Relaxed structures: AgNaIn2Te4

In AgNaIn2Te4, every Te atom was replaced by S or Se. Each began in the structure of AgNaIn2Te4, and the atoms and the lattice relaxed within its symmetry.

AgNaIn2Te4 (I-42m), relaxed in HSE06 (VASP):
{"group": "I-42m", "cell": {"a": 6.415, "c": 14.019}, "sites": [["Ag", "2a", 0, 0, 0], ["In", "4d", 0, 0.5, 0.25], ["Na", "2b", 0, 0, 0.5], ["Te", "8i", 0.2383, 0.2383, 0.1309]]}

AgNaIn2Te4 (I-42m), relaxed in OFR2 (VASP):
{"group": "I-42m", "cell": {"a": 6.371, "c": 13.767}, "sites": [["Ag", "2a", 0, 0, 0], ["In", "4d", 0, 0.5, 0.25], ["Na", "2b", 0, 0, 0.5], ["Te", "8i", 0.2375, 0.2375, 0.1285]]}

AgNaIn2S4 (I-42m), relaxed in PBEsol (VASP):
{"group": "I-42m", "cell": {"a": 5.627, "c": 12.601}, "sites": [["Ag", "2a", 0, 0, 0], ["In", "4d", 0, 0.5, 0.25], ["Na", "2b", 0, 0, 0.5], ["S", "8i", 0.2377, 0.2377, 0.133]]}

AgNaIn2S4 (I-42m), relaxed in r2SCAN (VASP):
{"group": "I-42m", "cell": {"a": 5.653, "c": 12.731}, "sites": [["Ag", "2a", 0, 0, 0], ["In", "4d", 0, 0.5, 0.25], ["Na", "2b", 0, 0, 0.5], ["S", "8i", 0.2412, 0.2412, 0.1343]]}

AgNaIn2S4 (I-42m), relaxed in OFR2 (VASP):
{"group": "I-42m", "cell": {"a": 5.62, "c": 12.639}, "sites": [["Ag", "2a", 0, 0, 0], ["In", "4d", 0, 0.5, 0.25], ["Na", "2b", 0, 0, 0.5], ["S", "8i", 0.2405, 0.2405, 0.1331]]}

AgNaIn2Se4 (I-42m), relaxed in PBEsol (VASP):
{"group": "I-42m", "cell": {"a": 5.902, "c": 13.129}, "sites": [["Ag", "2a", 0, 0, 0], ["In", "4d", 0, 0.5, 0.25], ["Na", "2b", 0, 0, 0.5], ["Se", "8i", 0.2378, 0.2378, 0.1312]]}

AgNaIn2Se4 (I-42m), relaxed in r2SCAN (VASP):
{"group": "I-42m", "cell": {"a": 5.923, "c": 13.264}, "sites": [["Ag", "2a", 0, 0, 0], ["In", "4d", 0, 0.5, 0.25], ["Na", "2b", 0, 0, 0.5], ["Se", "8i", 0.2411, 0.2411, 0.1325]]}

AgNaIn2Se4 (I-42m), relaxed in OFR2 (VASP):
{"group": "I-42m", "cell": {"a": 5.882, "c": 13.14}, "sites": [["Ag", "2a", 0, 0, 0], ["In", "4d", 0, 0.5, 0.25], ["Na", "2b", 0, 0, 0.5], ["Se", "8i", 0.2403, 0.2403, 0.1314]]}
